Relaxed structures: HfTi2O6

In HfTi2O6, every O atom was replaced by S or Se. Each began in the structure of HfTi2O6, and the atoms and the lattice relaxed within its symmetry.

HfTi2O6 (C2/m), unstable to distortion according to a learned potential, relaxed in PBEsol (Quantum ESPRESSO):
{"group": "C2/m", "cell": {"a": 9.831, "b": 3.624, "c": 6.595, "beta": 120.0}, "sites": [["Hf", "2a", 0, 0, 0], ["O", "4i", 0.0234, 0, 0.7044], ["O", "4i", 0.14, 0.5, 0.0848], ["O", "4i", 0.2309, 0.5, 0.6109], ["Ti", "4i", 0.1785, 0, 0.6231]]}

HfTi2S6 (C2/m), unstable to distortion according to a learned potential, relaxed in r2SCAN (VASP):
{"group": "C2/m", "cell": {"a": 12.102, "b": 4.619, "c": 7.975, "beta": 122.31}, "sites": [["Hf", "2a", 0, 0, 0], ["S", "4i", 0.0323, 0, 0.7105], ["S", "4i", 0.1351, 0.5, 0.078], ["S", "4i", 0.2466, 0.5, 0.6422], ["Ti", "4i", 0.1788, 0, 0.5962]]}

HfTi2S6 (C2/m), unstable to distortion according to a learned potential, relaxed in PBEsol (Quantum ESPRESSO):
{"group": "C2/m", "cell": {"a": 11.864, "b": 4.626, "c": 7.822, "beta": 122.46}, "sites": [["Hf", "2a", 0, 0, 0], ["S", "4i", 0.0364, 0, 0.7114], ["S", "4i", 0.1332, 0.5, 0.0774], ["S", "4i", 0.2459, 0.5, 0.6551], ["Ti", "4i", 0.1816, 0, 0.5839]]}

HfTi2Se6 (C2/m), relaxed in r2SCAN (VASP):
{"group": "C2/m", "cell": {"a": 12.641, "b": 4.89, "c": 8.311, "beta": 121.68}, "sites": [["Hf", "2a", 0, 0, 0], ["Se", "4i", 0.0324, 0, 0.7097], ["Se", "4i", 0.1354, 0.5, 0.078], ["Se", "4i", 0.2457, 0.5, 0.6504], ["Ti", "4i", 0.1803, 0, 0.5884]]}

HfTi2Se6 (C2/m), relaxed in PBEsol (Quantum ESPRESSO):
{"group": "C2/m", "cell": {"a": 12.267, "b": 4.898, "c": 8.108, "beta": 122.05}, "sites": [["Hf", "2a", 0, 0, 0], ["Se", "4i", 0.0373, 0, 0.7108], ["Se", "4i", 0.1329, 0.5, 0.0731], ["Se", "4i", 0.2396, 0.5, 0.6655], ["Ti", "4i", 0.1862, 0, 0.5731]]}
